Relaxed structures: ZrRhAuZn

In ZrRhAuZn, every Rh atom was replaced by Cu, Ru or Pd. Each began in the structure of ZrRhAuZn, and the atoms and the lattice relaxed within its symmetry.

ZrRhAuZn (I-4m2), relaxed in PBEsol (our DFT code):
{"group": "I-4m2", "cell": {"a": 4.036, "c": 7.837}, "sites": [["Au", "2c", 0, 0.5, 0.25], ["Rh", "2d", 0, 0.5, 0.75], ["Zn", "2b", 0, 0, 0.5], ["Zr", "2a", 0, 0, 0]]}

ZrRhAuZn (I-4m2), relaxed in AM05 (VASP):
{"group": "I-4m2", "cell": {"a": 4.031, "c": 7.835}, "sites": [["Au", "2c", 0, 0.5, 0.25], ["Rh", "2d", 0, 0.5, 0.75], ["Zn", "2b", 0, 0, 0.5], ["Zr", "2a", 0, 0, 0]]}

ZrCuAuZn (F-43m), relaxed in AM05 (VASP):
{"group": "F-43m", "cell": {"a": 6.344}, "sites": [["Au", "4d", 0.25, 0.25, 0.75], ["Cu", "4c", 0.25, 0.25, 0.25], ["Zn", "4b", 0, 0, 0.5], ["Zr", "4a", 0, 0, 0]]}

ZrRuAuZn (I-4m2), relaxed in PBEsol (our DFT code):
{"group": "I-4m2", "cell": {"a": 4.104, "c": 7.575}, "sites": [["Au", "2c", 0, 0.5, 0.25], ["Ru", "2d", 0, 0.5, 0.75], ["Zn", "2b", 0, 0, 0.5], ["Zr", "2a", 0, 0, 0]]}

ZrRuAuZn (I-4m2), relaxed in AM05 (VASP):
{"group": "I-4m2", "cell": {"a": 4.099, "c": 7.57}, "sites": [["Au", "2c", 0, 0.5, 0.25], ["Ru", "2d", 0, 0.5, 0.75], ["Zn", "2b", 0, 0, 0.5], ["Zr", "2a", 0, 0, 0]]}

ZrPdAuZn (F-43m), unstable to distortion according to a learned potential, relaxed in PBEsol (our DFT code):
{"group": "F-43m", "cell": {"a": 6.438}, "sites": [["Au", "4d", 0.25, 0.25, 0.75], ["Pd", "4c", 0.25, 0.25, 0.25], ["Zn", "4b", 0, 0, 0.5], ["Zr", "4a", 0, 0, 0]]}

ZrPdAuZn (F-43m), unstable to distortion according to a learned potential, relaxed in AM05 (VASP):
{"group": "F-43m", "cell": {"a": 6.435}, "sites": [["Au", "4c", 0.25, 0.25, 0.25], ["Pd", "4d", 0.25, 0.25, 0.75], ["Zn", "4b", 0, 0, 0.5], ["Zr", "4a", 0, 0, 0]]}
